Relaxed structures: KRbAu2

Biaxial strain was applied to KRbAu2 in the (001) plane. Positive strain is tensile. The atoms and the rest of the lattice relaxed, so that the only stress is the imposed one.

KRbAu2 (Fm-3m), relaxed in LDA (Quantum ESPRESSO):
{"group": "Fm-3m", "cell": {"a": 7.64}, "sites": [["Au", "8c", 0.25, 0.25, 0.25], ["K", "4b", 0, 0, 0.5], ["Rb", "4a", 0, 0, 0]]}

KRbAu2 (Fm-3m), relaxed in PBEsol+D3 (SIESTA):
{"group": "Fm-3m", "cell": {"a": 7.67}, "sites": [["Au", "8c", 0.25, 0.25, 0.25], ["K", "4b", 0, 0, 0.5], ["Rb", "4a", 0, 0, 0]]}

KRbAu2 (Fm-3m), -0.8% biaxial strain in the (001) plane, relaxed in PBE (GPAW):
{"group": "I4/mmm", "cell": {"a": 5.77, "c": 8.272}, "sites": [["Au", "4d", 0, 0.5, 0.25], ["K", "2b", 0, 0, 0.5], ["Rb", "2a", 0, 0, 0]]}

KRbAu2 (Fm-3m), -0.8% biaxial strain in the (001) plane, relaxed in PBEsol+D3 (SIESTA):
{"group": "I4/mmm", "cell": {"a": 5.381, "c": 7.751}, "sites": [["Au", "4d", 0, 0.5, 0.25], ["K", "2b", 0, 0, 0.5], ["Rb", "2a", 0, 0, 0]]}

KRbAu2 (Fm-3m), -1.6% biaxial strain in the (001) plane, relaxed in PBE (GPAW):
{"group": "I4/mmm", "cell": {"a": 5.724, "c": 8.321}, "sites": [["Au", "4d", 0, 0.5, 0.25], ["K", "2b", 0, 0, 0.5], ["Rb", "2a", 0, 0, 0]]}

KRbAu2 (Fm-3m), -1.6% biaxial strain in the (001) plane, relaxed in PBEsol+D3 (SIESTA):
{"group": "I4/mmm", "cell": {"a": 5.337, "c": 7.83}, "sites": [["Au", "4d", 0, 0.5, 0.25], ["K", "2b", 0, 0, 0.5], ["Rb", "2a", 0, 0, 0]]}

KRbAu2 (Fm-3m), -2.4% biaxial strain in the (001) plane, relaxed in PBE (GPAW):
{"group": "I4/mmm", "cell": {"a": 5.677, "c": 8.372}, "sites": [["Au", "4d", 0, 0.5, 0.25], ["K", "2b", 0, 0, 0.5], ["Rb", "2a", 0, 0, 0]]}

KRbAu2 (Fm-3m), -2.4% biaxial strain in the (001) plane, relaxed in LDA (Quantum ESPRESSO):
{"group": "I4/mmm", "cell": {"a": 5.271, "c": 7.907}, "sites": [["Au", "4d", 0, 0.5, 0.25], ["K", "2b", 0, 0, 0.5], ["Rb", "2a", 0, 0, 0]]}

KRbAu2 (Fm-3m), -2.4% biaxial strain in the (001) plane, relaxed in r2SCAN (VASP):
{"group": "I4/mmm", "cell": {"a": 5.549, "c": 8.219}, "sites": [["Au", "4d", 0, 0.5, 0.25], ["K", "2b", 0, 0, 0.5], ["Rb", "2a", 0, 0, 0]]}

KRbAu2 (Fm-3m), -2.4% biaxial strain in the (001) plane, relaxed in PBEsol+D3 (SIESTA):
{"group": "I4/mmm", "cell": {"a": 5.294, "c": 7.919}, "sites": [["Au", "4d", 0, 0.5, 0.25], ["K", "2b", 0, 0, 0.5], ["Rb", "2a", 0, 0, 0]]}

KRbAu2 (Fm-3m), -2.4% biaxial strain in the (001) plane, other dimensions held, relaxed in PBE (GPAW):
{"group": "I4/mmm", "cell": {"a": 5.677, "c": 8.226}, "sites": [["Au", "4d", 0, 0.5, 0.25], ["K", "2b", 0, 0, 0.5], ["Rb", "2a", 0, 0, 0]]}

KRbAu2 (Fm-3m), -2.4% biaxial strain in the (001) plane, other dimensions held, relaxed in PBEsol+D3 (SIESTA):
{"group": "I4/mmm", "cell": {"a": 5.294, "c": 7.671}, "sites": [["Au", "4d", 0, 0.5, 0.25], ["K", "2b", 0, 0, 0.5], ["Rb", "2a", 0, 0, 0]]}
